Relaxed structures: Nb3CN2

In Nb3CN2, a fraction x of the N atoms was replaced by O. Every composition used one cell of 12 atoms with 4 of these sites, and the atoms and the lattice relaxed.

Nb3CN2 (Amm2), relaxed in optPBE-vdW (VASP):
{"group": "Amm2", "cell": {"a": 2.938, "b": 9.262, "c": 5.248}, "sites": [["C", "2a", 0, 0, 0.3906], ["N", "4d", 0, 0.1949, 0.8075], ["Nb", "2a", 0, 0, 0.9927], ["Nb", "4e", 0.5, 0.1663, 0.5009]]}

Nb3CN2 (Amm2), relaxed in HISS (our DFT code):
{"group": "Amm2", "cell": {"a": 2.907, "b": 9.132, "c": 5.163}, "sites": [["C", "2a", 0, 0, 0.6099], ["N", "4d", 0, 0.1951, 0.1922], ["Nb", "2a", 0, 0, 0.008], ["Nb", "4e", 0.5, 0.166, 0.4989]]}

Nb6C2ON3 (Cm), relaxed in PBEsol (our DFT code):
{"group": "Cm", "cell": {"a": 10.494, "b": 5.815, "c": 5.171, "beta": 119.18}, "sites": [["C", "2a", 0.0002, 0.5, 0.6039], ["C", "2a", 0.4991, 0.5, 0.6077], ["N", "2a", 0.1959, 0, 0.3899], ["N", "2a", 0.303, 0.5, 0.9966], ["N", "2a", 0.3049, 0, 0.9975], ["Nb", "2a", 0.4985, 0, 0.0022], ["Nb", "2a", 0.4999, 0.5, 0.0092], ["Nb", "4b", 0.1661, 0.2461, 0.6693], ["Nb", "4b", 0.3356, 0.2463, 0.3333], ["O", "2a", 0.1951, 0.5, 0.3878]]}

Nb6C2ON3 (Cm), relaxed in HSE06 (our DFT code):
{"group": "Cm", "cell": {"a": 10.494, "b": 5.823, "c": 5.171, "beta": 119.2}, "sites": [["C", "2a", 0.0001, 0.5, 0.6053], ["C", "2a", 0.4992, 0.5, 0.6093], ["N", "2a", 0.1953, 0, 0.3885], ["N", "2a", 0.3035, 0.5, 0.9965], ["N", "2a", 0.3055, 0, 0.9973], ["Nb", "2a", 0.4983, 0, 0.0018], ["Nb", "2a", 0.4997, 0.5, 0.0088], ["Nb", "4b", 0.166, 0.2458, 0.6692], ["Nb", "4b", 0.3358, 0.2459, 0.3335], ["O", "2a", 0.1948, 0.5, 0.3871]]}

Nb3CON (Imm2), relaxed in PBEsol (our DFT code):
{"group": "Imm2", "cell": {"a": 5.834, "b": 9.183, "c": 5.146}, "sites": [["C", "2a", 0, 0, 0.3915], ["C", "2b", 0, 0.5, 0.901], ["N", "4d", 0, 0.1979, 0.8056], ["Nb", "2a", 0, 0, 0.9884], ["Nb", "2b", 0, 0.5, 0.4998], ["Nb", "8e", 0.2497, 0.1632, 0.498], ["O", "4d", 0, 0.3048, 0.308]]}

Nb3CON (Imm2), relaxed in optPBE-vdW (VASP):
{"group": "Imm2", "cell": {"a": 5.902, "b": 9.292, "c": 5.217}, "sites": [["C", "2a", 0, 0, 0.6106], ["C", "2b", 0, 0.5, 0.1004], ["N", "4d", 0, 0.1972, 0.1936], ["Nb", "2a", 0, 0, 0.0111], ["Nb", "2b", 0, 0.5, 0.499], ["Nb", "8e", 0.2496, 0.1627, 0.5023], ["O", "4d", 0, 0.3053, 0.6912]]}

Nb3CON (Imm2), relaxed in HSE06 (our DFT code):
{"group": "Imm2", "cell": {"a": 5.84, "b": 9.175, "c": 5.149}, "sites": [["C", "2a", 0, 0, 0.6097], ["C", "2b", 0, 0.5, 0.1001], ["N", "4d", 0, 0.1976, 0.194], ["Nb", "2a", 0, 0, 0.011], ["Nb", "2b", 0, 0.5, 0.4991], ["Nb", "8e", 0.2498, 0.1631, 0.5022], ["O", "4d", 0, 0.3049, 0.6917]]}

Nb3CON (Imm2), relaxed in HISS (our DFT code):
{"group": "Imm2", "cell": {"a": 5.831, "b": 9.147, "c": 5.13}, "sites": [["C", "2a", 0, 0, 0.6098], ["C", "2b", 0, 0.5, 0.1001], ["N", "4d", 0, 0.1977, 0.194], ["Nb", "2a", 0, 0, 0.0108], ["Nb", "2b", 0, 0.5, 0.4985], ["Nb", "8e", 0.2498, 0.163, 0.5024], ["O", "4d", 0, 0.3047, 0.6917]]}

Nb6C2O3N (Cm), relaxed in PBEsol (our DFT code):
{"group": "Cm", "cell": {"a": 10.533, "b": 5.885, "c": 5.075, "beta": 118.28}, "sites": [["C", "2a", 0.0017, 0.5, 0.4021], ["C", "2a", 0.4992, 0.5, 0.3951], ["N", "2a", 0.1992, 0, 0.0082], ["Nb", "2a", 0.0029, 0, 0.9899], ["Nb", "2a", 0.4994, 0, 0.9913], ["Nb", "4b", 0.158, 0.2454, 0.6584], ["Nb", "4b", 0.3392, 0.2463, 0.3322], ["O", "2a", 0.1975, 0.5, 0.0078], ["O", "2a", 0.302, 0.5, 0.6106], ["O", "2a", 0.3037, 0, 0.6137]]}

Nb6C2O3N (Cm), relaxed in HSE06 (our DFT code):
{"group": "Cm", "cell": {"a": 10.509, "b": 5.887, "c": 5.097, "beta": 118.33}, "sites": [["C", "2a", 0.0018, 0.5, 0.4004], ["C", "2a", 0.4993, 0.5, 0.3931], ["N", "2a", 0.1988, 0, 0.0079], ["Nb", "2a", 0.0031, 0, 0.9923], ["Nb", "2a", 0.4997, 0, 0.9945], ["Nb", "4b", 0.1576, 0.2451, 0.6581], ["Nb", "4b", 0.339, 0.2461, 0.3311], ["O", "2a", 0.1974, 0.5, 0.0077], ["O", "2a", 0.3024, 0.5, 0.6111], ["O", "2a", 0.3044, 0, 0.6146]]}

Nb3CO2 (Amm2), relaxed in r2SCAN (our DFT code):
{"group": "Amm2", "cell": {"a": 2.981, "b": 9.442, "c": 5.061}, "sites": [["C", "2a", 0, 0, 0.3966], ["Nb", "2a", 0, 0, 0.9861], ["Nb", "4e", 0.5, 0.1522, 0.4946], ["O", "4d", 0, 0.1985, 0.814]]}

Nb3CO2 (Amm2), relaxed in PBEsol (our DFT code):
{"group": "Amm2", "cell": {"a": 2.957, "b": 9.468, "c": 4.969}, "sites": [["C", "2a", 0, 0, 0.402], ["Nb", "2a", 0, 0, 0.9813], ["Nb", "4e", 0.5, 0.1532, 0.4946], ["O", "4d", 0, 0.1993, 0.8138]]}

Nb3CO2 (Amm2), relaxed in optPBE-vdW (VASP):
{"group": "Amm2", "cell": {"a": 2.995, "b": 9.549, "c": 5.069}, "sites": [["C", "2a", 0, 0, 0.3982], ["Nb", "2a", 0, 0, 0.9846], ["Nb", "4e", 0.5, 0.1521, 0.4941], ["O", "4d", 0, 0.1985, 0.8145]]}

Nb3CO2 (Amm2), relaxed in HSE06 (our DFT code):
{"group": "Amm2", "cell": {"a": 2.961, "b": 9.385, "c": 5.037}, "sites": [["C", "2a", 0, 0, 0.3965], ["Nb", "2a", 0, 0, 0.9869], ["Nb", "4e", 0.5, 0.1515, 0.4944], ["O", "4d", 0, 0.1987, 0.8139]]}
